Crystal record: Ag2HgSnS2Te2 (Aem2)

Ag2HgSnS2Te2 was modelled from Ag2HgGeS2Te2 (Fmm2) by rearranging the Ag and Hg atoms into a pattern of space group Aem2, then replacing Ge by Sn.

How was it computed?
VASP relaxed the cell in r2SCAN, with PBE PAW potentials (S, Ag, Sn_d, Te, Hg), a 500 eV cutoff, Gaussian smearing of 0.02 eV. That geometry also served for the hybrid HSE06 (VASP). A copy was also relaxed with PBEsol (VASP).

Computing times, on virtual CPUs of a shared Intel Xeon server
Method | k-points | One run
r2SCAN (VASP) | 4×4×3 | 4.4 min on 4 CPUs
PBEsol (VASP) | 4×4×3 | 4.4 min on 2 CPUs
HSE06 (VASP) | 2×2×2 | 3.6 min on 16 CPUs
One run is the wall time to compute the 16-atom cell from scratch, at fixed geometry with those k-points, plus any analysis of its bands, orbitals and charges, which differs between methods.

Spin-orbit coupling is left out of the properties listed below, though the crystal holds Hg and Te. The formation energy's elemental references include the S8 molecule. Optical values are for the mean permittivity over polarisations, from direct transitions, broadened by 0.1 eV or more, and lack excitons, local fields and phonons. They have a k-mesh of their own (6×6×4), which can leave them a few per cent off. For HSE06 they come from the transitions of r2SCAN, all moved by the difference between the direct gaps, which can jump by a few tenths of an eV where that gap changes its k-point or its bands. The onset of absorption is not the band gap. In tests on known crystals, it was typically 23% too low in PBEsol and 8% too low in r2SCAN, but 9% too high with the hybrid HSE06.

Where are the atoms?
The crystal is orthorhombic (Aem2). Its primitive cell in POSCAR format:
Ag2HgSnS2Te2
1.0
0 -4.4496 -6.0128
0 -4.4496 6.0128
-8.7059 0 0
S Sn Ag Hg Te
4 2 4 2 4
Direct
0.1095 0.8905 0.723
0.606 0.394 0.243
0.106 0.894 0.257
0.6095 0.3905 0.777
0.2226 0.7774 0.4919
0.7226 0.2774 0.0081
0.2685 0.2315 0.75
0.7685 0.7315 0.75
0.7086 0.2914 0.5075
0.2086 0.7914 0.9925
0.7276 0.7724 0.25
0.2276 0.2724 0.25
0.0996 0.3921 0.5179
0.5996 0.8921 0.9821
0.6079 0.9004 0.5179
0.1079 0.4004 0.9821

What does the calculation predict?
Property | r2SCAN | HSE06 | PBEsol
Band gap (eV) | 0.24 | 0.76 | n/a
Formation energy (eV/atom) | −0.219 | n/a | −0.144
Volume per atom (Å³) | 29.12 | n/a | 28.11
Onset of strong absorption (10 per μm), in eV | 1.45 | 1.83 | n/a

The r2SCAN gap is so narrow that the bands may be crossed or inverted.

What is known of its stability?
At 0 K, the machine-learned potential PET-OMat-S finds no imaginary vibration at the zone centre.